K2SnGeSb2 (P3m1)

This crystal was derived from KSnSb (P63mc) by making a 1 + 1 superlattice of Sn and Ge (0001) planes.

Structure relaxed by r2SCAN in our DFT code. Relaxed separately: PBEsol (our DFT code), the machine-learned potential PET-OMAD-S and TPSS (VASP).

Computing times, on virtual CPUs of a shared Intel Xeon (Granite Rapids) server
Method | k-points | One run
r2SCAN (our DFT code) | 6×6×2 | 48 s on 1 CPU
r2SCAN (VASP) | 6×6×2 | not given
PBEsol (our DFT code) | 6×6×2 | 36 s on 1 CPU
TPSS (VASP) | 6×6×2 | not given
HSE06 (VASP) | 4×4×1 | not given
G0W0@PBE (ABINIT) | 3×3×1 | not given
PET-OMAD-S | n/a | under 1 s on 1 CPU
One run is the wall time to compute the 6-atom cell from scratch, at fixed geometry with those k-points, plus any analysis of its bands, orbitals and charges, which differs between methods.

The crystal is trigonal (P3m1). Its primitive cell in POSCAR format:
K2SnGeSb2
1.0
4.2926 0 0
-2.1463 3.7175 0
0 0 12.984
K Ge Sn Sb
2 1 1 2
Direct
0.6667 0.3333 0.0024
0.3333 0.6667 0.4875
0 0 0.2986
0 0 0.7961
0.6667 0.3333 0.6842
0.3333 0.6667 0.2002

Property | r2SCAN | PBEsol | PET-OMAD-S | TPSS
Band gap (eV) | 0.30 | 0.19 | n/a | 0.24
Formation energy (eV/atom) | −0.369 | −0.278 | −0.296 | −0.308
Volume per atom (Å³) | 34.53 | 33.63 | 33.44 | 34.59
Bulk modulus (GPa) | 26 | 25 | 23 | n/a
Harmonic-mean electron mass (m_e) | 0.193 | n/a | n/a | n/a
Harmonic-mean hole mass (m_e) | 0.30 | n/a | n/a | n/a
Shear modulus (GPa) | 16 | 15 | 14 | n/a
Debye temperature from elasticity (K) | 201 | 193 | 183 | n/a

In r2SCAN the gap is indirect.

At 0 K, PBEsol finds no imaginary vibration at the zone centre.